Relaxed structures: SrPdCdGa2

Films of SrPdCdGa2 with (110) faces were cut to different thicknesses. Each has the bulk's composition, and bare surfaces. Indices refer to the conventional cell of the ordered crystal (Cmme). On the tetragonal axes of the simpler crystal in which Ga and Sr aren't told apart, (110) is of the type {100}. The in-plane lattice was held at the bulk's, and all atoms relaxed.

The (110) surface of SrPdCdGa2 (P4/nmm), 4.4 Å film, relaxed in PBEsol (GPAW):
10
Lattice="10.8928 0 0 0 4.407 0 0 0 15.2052" pbc="T T F"
Ga 6.218 0.013 6.029
Sr 3.282 2.217 6.185
Cd 10.4 0.014 6.854
Ga 8.797 2.217 6.926
Pd 6.32 2.217 7.176
Pd 4.572 0.013 8.029
Ga 2.096 0.013 8.279
Cd 0.493 2.217 8.351
Sr 7.611 0.013 9.021
Ga 4.674 2.217 9.176

The (110) surface of SrPdCdGa2 (P4/nmm), 6.6 Å film, relaxed in PBEsol (GPAW):
15
Lattice="10.8928 0 0 0 4.407 0 0 0 17.4104" pbc="T T F"
Ga 5.532 0.016 6.518
Pd 6.673 2.22 6.536
Ga 9.137 2.22 6.487
Cd 10.763 0.016 6.636
Sr 2.952 2.22 6.624
Ga 1.711 0.016 8.705
Pd 4.184 0.016 8.705
Sr 7.999 0.016 8.705
Cd 0.035 2.22 8.705
Ga 5.486 2.22 8.705
Cd 10.763 0.016 10.775
Sr 2.952 2.22 10.787
Ga 5.532 0.016 10.892
Pd 6.673 2.22 10.875
Ga 9.137 2.22 10.924

The (110) surface of SrPdCdGa2 (P4/nmm), 8.8 Å film, relaxed in PBEsol (GPAW):
20
Lattice="10.8928 0 0 0 4.407 0 0 0 19.6155" pbc="T T F"
Ga 5.688 0.018 6.027
Sr 2.95 2.222 6.509
Ga 8.875 2.222 6.589
Cd 10.641 0.019 6.698
Pd 6.407 2.222 6.745
Pd 4.383 0.019 8.299
Ga 1.814 0.019 8.545
Sr 7.989 0.019 8.84
Cd 0.011 2.222 8.784
Ga 5.505 2.222 8.975
Ga 5.388 0.019 10.641
Cd 10.882 0.019 10.832
Sr 2.904 2.222 10.775
Ga 9.079 2.222 11.071
Pd 6.509 2.222 11.316
Pd 4.486 0.019 12.87
Cd 0.251 2.222 12.918
Ga 2.017 0.019 13.027
Sr 7.943 0.019 13.106
Ga 5.204 2.223 13.588
